Trigonal Sc3InO6 from first principles

Sc3InO6 was built from In2O3 (R-3c) by replacing 75% of the In by Sc in an ordered pattern.

Structure relaxed by PBE in a DFT program. Relaxed separately: the machine-learned potential MACE-MPA-0.

Computing times, on virtual CPUs of a shared Intel Xeon (Granite Rapids) server
Method | k-points | One run
PBE | 6×6×6 | 97 s on 1 CPU
MACE-MPA-0 | n/a | under 1 s on 1 CPU
One run is the wall time to compute the 10-atom cell from scratch, at fixed geometry with those k-points, plus any analysis of its bands, orbitals and charges, which differs between methods.

Trigonal, R3 (No. 146, hexagonal axes), with a = 5.408 Å, c = 14.484 Å
O 9b (0.3012, 0.2872, 0.2494), 9b (0.3632, 0.0263, 0.0854)
Sc 3a (0, 0, 0.3561), 3a (0, 0, 0.1442), 3a (0, 0, 0.8538)
In 3a (0, 0, 0.6412)

Sc has 6 O at 2.07 to 2.22 Å; In has 6 O at 2.15 to 2.30 Å.

Property | PBE | MACE-MPA-0
Band gap (eV) | 3.86 | n/a
Formation energy (eV/atom) | −3.000 | −3.177
Volume per atom (Å³) | 12.23 | 12.31
Bulk modulus (GPa) | 168 | 164
Harmonic-mean electron mass (m_e) | 0.594 | n/a
Shear modulus (GPa) | 74 | 76
Debye temperature from elasticity (K) | 573 | 583

In PBE the gap is nearly direct; the valence edge is mainly O p; the conduction edge is mainly In s, Sc s and O s.

At 0 K, PBE finds no imaginary vibration at the zone centre. Its PBE energy of mixing from In2O3 and Sc2O3 in the R-3c structure is +12 meV/atom.